Relaxed structures: ZrFe2

In ZrFe2, every Zr atom was replaced by Hf or Ta. Each began in the structure of ZrFe2, and the atoms and the lattice relaxed within its symmetry.

ZrFe2 (Fd-3m), spin-polarized, relaxed in revPBE (GPAW):
{"group": "Fd-3m", "origin": 2, "cell": {"a": 7.088}, "sites": [["Fe", "16c", 0, 0, 0], ["Zr", "8b", 0.125, 0.125, 0.625]]}

ZrFe2 (Fd-3m), spin-polarized, relaxed in PBE (CP2K):
{"group": "Fd-3m", "origin": 2, "cell": {"a": 7.076}, "sites": [["Fe", "16c", 0, 0, 0], ["Zr", "8b", 0.125, 0.125, 0.625]]}

HfFe2 (Fd-3m), spin-polarized, relaxed in revPBE (GPAW):
{"group": "Fd-3m", "origin": 2, "cell": {"a": 7.057}, "sites": [["Fe", "16c", 0, 0, 0], ["Hf", "8b", 0.125, 0.125, 0.625]]}

TaFe2 (Fd-3m), spin-polarized, relaxed in revPBE (GPAW) (doubtful):
{"group": "Fd-3m", "origin": 2, "cell": {"a": 6.855}, "sites": [["Fe", "16c", 0, 0, 0], ["Ta", "8b", 0.125, 0.125, 0.625]]}

TaFe2 (Fd-3m), spin-polarized, relaxed in PBE (CP2K) (doubtful):
{"group": "Fd-3m", "origin": 2, "cell": {"a": 6.82}, "sites": [["Fe", "16c", 0, 0, 0], ["Ta", "8b", 0.125, 0.125, 0.625]]}

TaFe2 (Fd-3m), held on the lattice of ZrFe2, spin-polarized, relaxed in PBEsol (VASP):
{"group": "Fd-3m", "origin": 2, "cell": {"a": 6.918}, "sites": [["Fe", "16c", 0, 0, 0], ["Ta", "8b", 0.125, 0.125, 0.625]]}

TaFe2 (Fd-3m), held on the lattice of ZrFe2, spin-polarized, relaxed in revPBE (GPAW):
{"group": "Fd-3m", "origin": 2, "cell": {"a": 7.088}, "sites": [["Fe", "16c", 0, 0, 0], ["Ta", "8b", 0.125, 0.125, 0.625]]}

TaFe2 (Fd-3m), held on the lattice of ZrFe2, spin-polarized, relaxed in r2SCAN (VASP) (doubtful):
{"group": "Fd-3m", "origin": 2, "cell": {"a": 7.092}, "sites": [["Fe", "16c", 0, 0, 0], ["Ta", "8b", 0.125, 0.125, 0.625]]}
